Crystal record: Mg3HgS2SeTe (Cm)

Mg3HgS2SeTe was built from Cd4S2SeTe (Cm; itself made from CdSe by substitution) by replacing Cd by Hg, then replacing 75% of the Hg by Mg in an ordered pattern.

Method
r2SCAN: meta-GGA DFT, gave the structure
HSE06: hybrid DFT, relaxed for itself
PBEsol: plane-wave DFT, relaxed for itself

Computing times, on virtual CPUs of a shared AMD EPYC server
Method | k-points | One run
r2SCAN | 6×4×6 | 2 min on 1 CPU
PBEsol | 6×4×6 | 87 s on 1 CPU
r2SCAN+D4+SOC | 6×4×6 | 4 min on 2 CPUs
HSE06 | 4×2×4 | 2.6 min on 1 CPU
HISS | 4×2×4 | 2.9 min on 1 CPU
One run is the wall time to compute the 8-atom cell from scratch, at fixed geometry with those k-points, plus any analysis of its bands, orbitals and charges, which differs between methods. Semilocal runs correct the energies, forces and stresses of HSE06 and HISS for a coarse k-mesh, and a single run's time leaves them out.

Spin-orbit coupling is left out of the properties listed below, though the crystal holds Hg and Te. The formation energy's elemental references include the S8 molecule. The HSE06 k-mesh is coarse, which can put its gap about 0.1 eV off.

Properties
Property | Method and value
Band gap (eV) | r2SCAN gives 1.13, HSE06 gives 1.60, PBEsol gives 0.73
Formation energy (eV/atom) | r2SCAN gives −1.090, HSE06 gives −1.056, PBEsol gives −0.900
Volume per atom (Å³) | r2SCAN gives 26.89, HSE06 gives 26.87, PBEsol gives 26.50
Bulk modulus (GPa) | PBEsol gives 48

In r2SCAN the gap is nearly direct; the valence edge is mainly Te p.

Stability
At 0 K, r2SCAN finds no imaginary vibration at the zone centre. Its r2SCAN energy of mixing from Hg4S2SeTe and Mg4S2SeTe in the Cm structure is +31 meV/atom.

Structure
data_Mg3HgS2SeTe
_symmetry_space_group_name_H-M 'Cm'
_symmetry_Int_Tables_number 8
_cell_length_a 15.553
_cell_length_b 4.272
_cell_length_c 7.302
_cell_angle_alpha 90
_cell_angle_beta 117.52
_cell_angle_gamma 90
loop_
_atom_site_label
_atom_site_fract_x
_atom_site_fract_y
_atom_site_fract_z
S1 0.9422 0 0.6113
S2 0.192 0 0.5305
Se1 0.68 0 0.0014
Mg1 0.2408 0 0.9019
Mg2 0.0135 0 0.3721
Hg1 0.7517 0 0.4132
Mg3 0.4926 0 0.8064
Te1 0.4391 0 0.1149